Relaxed structures: SnPt2SSe5

Biaxial strain was applied to SnPt2SSe5 in the (0001) plane. Positive strain is tensile. The atoms and the rest of the lattice relaxed, so that the only stress is the imposed one.

SnPt2SSe5 (P3m1), relaxed in HSE06+D3 (VASP):
{"group": "P3m1", "cell": {"a": 3.708, "c": 16.835}, "sites": [["Pt", "1a", 0, 0, 0.0146], ["Pt", "1a", 0, 0, 0.3251], ["S", "1b", "1/3", "2/3", 0.3933], ["Se", "1b", "1/3", "2/3", 0.0905], ["Se", "1b", "1/3", "2/3", 0.7577], ["Se", "1c", "2/3", "1/3", 0.2505], ["Se", "1c", "2/3", "1/3", 0.5678], ["Se", "1c", "2/3", "1/3", 0.9379], ["Sn", "1a", 0, 0, 0.6624]]}

SnPt2SSe5 (P3m1), relaxed in rev-vdW-DF2 (VASP):
{"group": "P3m1", "cell": {"a": 3.773, "c": 16.057}, "sites": [["Pt", "1a", 0, 0, 0.0145], ["Pt", "1a", 0, 0, 0.3257], ["S", "1b", "1/3", "2/3", 0.3978], ["Se", "1b", "1/3", "2/3", 0.0948], ["Se", "1b", "1/3", "2/3", 0.7644], ["Se", "1c", "2/3", "1/3", 0.2467], ["Se", "1c", "2/3", "1/3", 0.5609], ["Se", "1c", "2/3", "1/3", 0.9331], ["Sn", "1a", 0, 0, 0.662]]}

SnPt2SSe5 (P3m1), -1.2% biaxial strain in the (0001) plane, relaxed in HSE06+D3 (VASP):
{"group": "P3m1", "cell": {"a": 3.663, "c": 17.192}, "sites": [["Pt", "1a", 0, 0, 0.0128], ["Pt", "1a", 0, 0, 0.3272], ["S", "1b", "1/3", "2/3", 0.3952], ["Se", "1b", "1/3", "2/3", 0.0887], ["Se", "1b", "1/3", "2/3", 0.7564], ["Se", "1c", "2/3", "1/3", 0.2526], ["Se", "1c", "2/3", "1/3", 0.5687], ["Se", "1c", "2/3", "1/3", 0.9363], ["Sn", "1a", 0, 0, 0.6623]]}

SnPt2SSe5 (P3m1), -1.2% biaxial strain in the (0001) plane, relaxed in rev-vdW-DF2 (VASP):
{"group": "P3m1", "cell": {"a": 3.727, "c": 16.411}, "sites": [["Pt", "1a", 0, 0, 0.0141], ["Pt", "1a", 0, 0, 0.3263], ["S", "1b", "1/3", "2/3", 0.3983], ["Se", "1b", "1/3", "2/3", 0.0942], ["Se", "1b", "1/3", "2/3", 0.7628], ["Se", "1c", "2/3", "1/3", 0.2475], ["Se", "1c", "2/3", "1/3", 0.562], ["Se", "1c", "2/3", "1/3", 0.933], ["Sn", "1a", 0, 0, 0.6619]]}

SnPt2SSe5 (P3m1), -1.2% biaxial strain in the (0001) plane, relaxed in r2SCAN+D3(BJ) (VASP):
{"group": "P3m1", "cell": {"a": 3.68, "c": 17.052}, "sites": [["Pt", "1a", 0, 0, 0.0117], ["Pt", "1a", 0, 0, 0.3288], ["S", "1b", "1/3", "2/3", 0.3983], ["Se", "1b", "1/3", "2/3", 0.089], ["Se", "1b", "1/3", "2/3", 0.7572], ["Se", "1c", "2/3", "1/3", 0.2527], ["Se", "1c", "2/3", "1/3", 0.5669], ["Se", "1c", "2/3", "1/3", 0.9337], ["Sn", "1a", 0, 0, 0.6617]]}

SnPt2SSe5 (P3m1), -2.4% biaxial strain in the (0001) plane, relaxed in HSE06+D3 (VASP):
{"group": "P3m1", "cell": {"a": 3.619, "c": 17.546}, "sites": [["Pt", "1a", 0, 0, 0.0106], ["Pt", "1a", 0, 0, 0.3296], ["S", "1b", "1/3", "2/3", 0.3974], ["Se", "1b", "1/3", "2/3", 0.0865], ["Se", "1b", "1/3", "2/3", 0.7551], ["Se", "1c", "2/3", "1/3", 0.2549], ["Se", "1c", "2/3", "1/3", 0.5695], ["Se", "1c", "2/3", "1/3", 0.9344], ["Sn", "1a", 0, 0, 0.662]]}

SnPt2SSe5 (P3m1), -2.4% biaxial strain in the (0001) plane, relaxed in rev-vdW-DF2 (VASP):
{"group": "P3m1", "cell": {"a": 3.682, "c": 16.807}, "sites": [["Pt", "1a", 0, 0, 0.0129], ["Pt", "1a", 0, 0, 0.3278], ["S", "1b", "1/3", "2/3", 0.3994], ["Se", "1b", "1/3", "2/3", 0.0927], ["Se", "1b", "1/3", "2/3", 0.7609], ["Se", "1c", "2/3", "1/3", 0.2492], ["Se", "1c", "2/3", "1/3", 0.5632], ["Se", "1c", "2/3", "1/3", 0.9322], ["Sn", "1a", 0, 0, 0.6616]]}

SnPt2SSe5 (P3m1), -2.4% biaxial strain in the (0001) plane, relaxed in r2SCAN+D3(BJ) (VASP):
{"group": "P3m1", "cell": {"a": 3.635, "c": 17.374}, "sites": [["Pt", "1a", 0, 0, 0.0101], ["Pt", "1a", 0, 0, 0.3305], ["S", "1b", "1/3", "2/3", 0.3999], ["Se", "1b", "1/3", "2/3", 0.0876], ["Se", "1b", "1/3", "2/3", 0.7561], ["Se", "1c", "2/3", "1/3", 0.2542], ["Se", "1c", "2/3", "1/3", 0.5678], ["Se", "1c", "2/3", "1/3", 0.9322], ["Sn", "1a", 0, 0, 0.6617]]}

SnPt2SSe5 (P3m1), -3.6% biaxial strain in the (0001) plane, relaxed in HSE06+D3 (VASP):
{"group": "P3m1", "cell": {"a": 3.574, "c": 17.883}, "sites": [["Pt", "1a", 0, 0, 0.0084], ["Pt", "1a", 0, 0, 0.3318], ["S", "1b", "1/3", "2/3", 0.3996], ["Se", "1b", "1/3", "2/3", 0.0844], ["Se", "1b", "1/3", "2/3", 0.7542], ["Se", "1c", "2/3", "1/3", 0.2569], ["Se", "1c", "2/3", "1/3", 0.5704], ["Se", "1c", "2/3", "1/3", 0.9322], ["Sn", "1a", 0, 0, 0.6621]]}

SnPt2SSe5 (P3m1), -3.6% biaxial strain in the (0001) plane, relaxed in rev-vdW-DF2 (VASP):
{"group": "P3m1", "cell": {"a": 3.637, "c": 17.201}, "sites": [["Pt", "1a", 0, 0, 0.0108], ["Pt", "1a", 0, 0, 0.3302], ["S", "1b", "1/3", "2/3", 0.4013], ["Se", "1b", "1/3", "2/3", 0.0905], ["Se", "1b", "1/3", "2/3", 0.7591], ["Se", "1c", "2/3", "1/3", 0.2516], ["Se", "1c", "2/3", "1/3", 0.5643], ["Se", "1c", "2/3", "1/3", 0.9306], ["Sn", "1a", 0, 0, 0.6614]]}

SnPt2SSe5 (P3m1), -3.6% biaxial strain in the (0001) plane, relaxed in r2SCAN+D3(BJ) (VASP):
{"group": "P3m1", "cell": {"a": 3.591, "c": 17.684}, "sites": [["Pt", "1a", 0, 0, 0.0086], ["Pt", "1a", 0, 0, 0.3321], ["S", "1b", "1/3", "2/3", 0.4015], ["Se", "1b", "1/3", "2/3", 0.0863], ["Se", "1b", "1/3", "2/3", 0.7552], ["Se", "1c", "2/3", "1/3", 0.2555], ["Se", "1c", "2/3", "1/3", 0.5685], ["Se", "1c", "2/3", "1/3", 0.9307], ["Sn", "1a", 0, 0, 0.6616]]}

SnPt2SSe5 (P3m1), -3.6% biaxial strain in the (0001) plane, other dimensions held, relaxed in HSE06+D3 (VASP):
{"group": "P3m1", "cell": {"a": 3.574, "c": 16.833}, "sites": [["Pt", "1a", 0, 0, 0.011], ["Pt", "1a", 0, 0, 0.3292], ["S", "1b", "1/3", "2/3", 0.4009], ["Se", "1b", "1/3", "2/3", 0.0911], ["Se", "1b", "1/3", "2/3", 0.7598], ["Se", "1c", "2/3", "1/3", 0.2503], ["Se", "1c", "2/3", "1/3", 0.5653], ["Se", "1c", "2/3", "1/3", 0.9304], ["Sn", "1a", 0, 0, 0.6622]]}

SnPt2SSe5 (P3m1), -3.6% biaxial strain in the (0001) plane, other dimensions held, relaxed in rev-vdW-DF2 (VASP):
{"group": "P3m1", "cell": {"a": 3.637, "c": 16.059}, "sites": [["Pt", "1a", 0, 0, 0.0126], ["Pt", "1a", 0, 0, 0.3283], ["S", "1b", "1/3", "2/3", 0.404], ["Se", "1b", "1/3", "2/3", 0.0969], ["Se", "1b", "1/3", "2/3", 0.766], ["Se", "1c", "2/3", "1/3", 0.2451], ["Se", "1c", "2/3", "1/3", 0.5584], ["Se", "1c", "2/3", "1/3", 0.9272], ["Sn", "1a", 0, 0, 0.6616]]}

SnPt2SSe5 (P3m1), -3.6% biaxial strain in the (0001) plane, other dimensions held, relaxed in r2SCAN+D3(BJ) (VASP):
{"group": "P3m1", "cell": {"a": 3.591, "c": 16.718}, "sites": [["Pt", "1a", 0, 0, 0.0108], ["Pt", "1a", 0, 0, 0.33], ["S", "1b", "1/3", "2/3", 0.403], ["Se", "1b", "1/3", "2/3", 0.092], ["Se", "1b", "1/3", "2/3", 0.7602], ["Se", "1c", "2/3", "1/3", 0.2498], ["Se", "1c", "2/3", "1/3", 0.5637], ["Se", "1c", "2/3", "1/3", 0.9288], ["Sn", "1a", 0, 0, 0.6616]]}
